Relaxed structures: Cr

In pure Cr, one Cr atom in 32 was replaced by Mn or Cu. All runs used one cell of 32 atoms, in which the atoms and the lattice relaxed.

Mn substituting for Cr in Cr (Im-3m), 1 in 32, spin-polarized, relaxed in r2SCAN (doubtful):
{"group": "Fm-3m", "cell": {"a": 11.844}, "sites": [["Cr", "4b", 0, 0, 0.5], ["Cr", "8c", 0.25, 0.25, 0.25], ["Cr", "24d", 0, 0.25, 0.25], ["Cr", "24e", 0, 0, 0.2499], ["Cr", "32f", 0.1251, 0.1251, 0.3749], ["Cr", "32f", 0.1254, 0.1254, 0.1254], ["Mn", "4a", 0, 0, 0]]}

Mn substituting for Cr in Cr (Im-3m), 1 in 32, spin-polarized, relaxed in PBEsol (doubtful):
{"group": "Fm-3m", "cell": {"a": 11.268}, "sites": [["Cr", "4b", 0, 0, 0.5], ["Cr", "8c", 0.25, 0.25, 0.25], ["Cr", "24d", 0, 0.25, 0.25], ["Cr", "24e", 0, 0, 0.2492], ["Cr", "32f", 0.125, 0.125, 0.125], ["Cr", "32f", 0.1251, 0.1251, 0.3749], ["Mn", "4a", 0, 0, 0]]}

Mn substituting for Cr in Cr (Im-3m), 1 in 32, spin-polarized, relaxed in r2SCAN+rVV10 (doubtful):
{"group": "Fm-3m", "cell": {"a": 11.773}, "sites": [["Cr", "4b", 0, 0, 0.5], ["Cr", "8c", 0.25, 0.25, 0.25], ["Cr", "24d", 0, 0.25, 0.25], ["Cr", "24e", 0, 0, 0.2498], ["Cr", "32f", 0.1251, 0.1251, 0.3749], ["Cr", "32f", 0.1254, 0.1254, 0.1254], ["Mn", "4a", 0, 0, 0]]}

Cu substituting for Cr in Cr (Im-3m), 1 in 32, relaxed in r2SCAN:
{"group": "Fm-3m", "cell": {"a": 11.323}, "sites": [["Cr", "4b", 0, 0, 0.5], ["Cr", "8c", 0.25, 0.25, 0.25], ["Cr", "24d", 0, 0.25, 0.25], ["Cr", "24e", 0, 0, 0.247], ["Cr", "32f", 0.1243, 0.1243, 0.3757], ["Cr", "32f", 0.1273, 0.1273, 0.1273], ["Cu", "4a", 0, 0, 0]]}

Cu substituting for Cr in Cr (Im-3m), 1 in 32, relaxed in PBEsol:
{"group": "Fm-3m", "cell": {"a": 11.265}, "sites": [["Cr", "4b", 0, 0, 0.5], ["Cr", "8c", 0.25, 0.25, 0.25], ["Cr", "24d", 0, 0.25, 0.25], ["Cr", "24e", 0, 0, 0.2471], ["Cr", "32f", 0.1242, 0.1242, 0.3758], ["Cr", "32f", 0.1273, 0.1273, 0.1273], ["Cu", "4a", 0, 0, 0]]}

Cu substituting for Cr in Cr (Im-3m), 1 in 32, relaxed in r2SCAN+rVV10:
{"group": "Fm-3m", "cell": {"a": 11.296}, "sites": [["Cr", "4b", 0, 0, 0.5], ["Cr", "8c", 0.25, 0.25, 0.25], ["Cr", "24d", 0, 0.25, 0.25], ["Cr", "24e", 0, 0, 0.2469], ["Cr", "32f", 0.1243, 0.1243, 0.3757], ["Cr", "32f", 0.1272, 0.1272, 0.1272], ["Cu", "4a", 0, 0, 0]]}

Cu substituting for Cr in Cr (Im-3m), 1 in 32, relaxed in HSE06:
{"group": "Fm-3m", "cell": {"a": 11.255}, "sites": [["Cr", "4b", 0, 0, 0.5], ["Cr", "8c", 0.25, 0.25, 0.25], ["Cr", "24d", 0, 0.25, 0.25], ["Cr", "24e", 0, 0, 0.2471], ["Cr", "32f", 0.1241, 0.1241, 0.3759], ["Cr", "32f", 0.1277, 0.1277, 0.1277], ["Cu", "4a", 0, 0, 0]]}

Cu substituting for Cr in Cr (Im-3m), 1 in 32, relaxed in HISS:
{"group": "Fm-3m", "cell": {"a": 11.213}, "sites": [["Cr", "4b", 0, 0, 0.5], ["Cr", "8c", 0.25, 0.25, 0.25], ["Cr", "24d", 0, 0.25, 0.25], ["Cr", "24e", 0, 0, 0.2469], ["Cr", "32f", 0.1243, 0.1243, 0.3757], ["Cr", "32f", 0.1273, 0.1273, 0.1273], ["Cu", "4a", 0, 0, 0]]}
